Relaxed structures: Ge2SeTe

In a sheet of Ge2SeTe, every Ge atom was replaced by Cd, Sn or Pb. Each began in the structure of Ge2SeTe, and the atoms and the in-plane lattice relaxed within its symmetry.

A sheet of Ge2SeTe, relaxed in LDA (Quantum ESPRESSO):
8
Lattice="4.0123 0 0 0 4.1264 0 0 0 21.7614" pbc="T T F"
Se 3.009 1.037 6.599
Ge 1.003 3.436 6.701
Ge 3.009 1.174 9.125
Te 1.003 3.139 9.426
Te 3.009 0.987 12.336
Ge 1.003 2.952 12.636
Ge 3.009 0.69 15.06
Se 1.003 3.089 15.162

A sheet of Ge2SeTe, relaxed in r2SCAN+rVV10 (VASP):
8
Lattice="4.0386 0 0 0 4.3409 0 0 0 21.7614" pbc="T T F"
Se 3.029 1.023 6.505
Ge 1.01 3.674 6.566
Ge 3.029 1.306 9.017
Te 1.01 3.242 9.285
Te 3.029 1.099 12.477
Ge 1.01 3.035 12.744
Ge 3.029 0.667 15.195
Se 1.01 3.317 15.256

A sheet of Cd2SeTe, unstable to distortion according to a learned potential, relaxed in rev-vdW-DF2 (VASP):
8
Lattice="4.05 0 0 0 4.05 0 0 0 22.4741" pbc="T T F"
Se 3.038 1.013 6.309
Cd 1.013 3.038 6.714
Cd 3.038 1.013 9.041
Te 1.013 3.038 9.733
Te 3.038 1.013 12.741
Cd 1.013 3.038 13.433
Cd 3.038 1.013 15.76
Se 1.013 3.038 16.165

A sheet of Sn2SeTe, relaxed in rev-vdW-DF2 (VASP):
8
Lattice="4.374 0 0 0 4.5006 0 0 0 22.3511" pbc="T T F"
Se 3.28 1.105 6.579
Sn 1.093 3.719 6.573
Sn 3.28 1.203 9.365
Te 1.093 3.405 9.549
Te 3.28 1.096 12.802
Sn 1.093 3.297 12.986
Sn 3.28 0.781 15.778
Se 1.093 3.396 15.772

A sheet of Pb2SeTe, relaxed in rev-vdW-DF2 (VASP):
8
Lattice="4.4769 0 0 0 4.5483 0 0 0 23.2215" pbc="T T F"
Se 3.358 1.11 6.862
Pb 1.119 3.662 6.936
Pb 3.358 1.182 9.76
Te 1.119 3.433 10.003
Te 3.358 1.115 13.218
Pb 1.119 3.367 13.461
Pb 3.358 0.886 16.286
Se 1.119 3.438 16.359

A sheet of Pb2SeTe, relaxed in LDA (Quantum ESPRESSO):
8
Lattice="4.3846 0 0 0 4.4168 0 0 0 23.2215" pbc="T T F"
Se 3.288 1.09 6.96
Pb 1.096 3.487 7.046
Pb 3.288 1.136 9.801
Te 1.096 3.33 10.057
Te 3.288 1.087 13.164
Pb 1.096 3.281 13.421
Pb 3.288 0.93 16.176
Se 1.096 3.327 16.262

A sheet of Pb2SeTe, relaxed in r2SCAN+rVV10 (VASP):
8
Lattice="4.464 0 0 0 4.5583 0 0 0 23.2215" pbc="T T F"
Se 3.348 1.081 6.893
Pb 1.116 3.683 6.927
Pb 3.348 1.167 9.766
Te 1.116 3.42 9.967
Te 3.348 1.139 13.255
Pb 1.116 3.391 13.455
Pb 3.348 0.876 16.295
Se 1.116 3.477 16.328

A sheet of Sn2SeTe, held on the lattice of Ge2SeTe, relaxed in rev-vdW-DF2 (VASP):
8
Lattice="4.087 0 0 0 4.2883 0 0 0 21.7614" pbc="T T F"
Se 3.065 1.072 6.254
Sn 1.022 3.215 6.266
Sn 3.065 1.072 9.05
Te 1.022 3.217 9.352
Te 3.065 1.072 12.41
Sn 1.022 3.216 12.711
Sn 3.065 1.073 15.495
Se 1.022 3.216 15.507
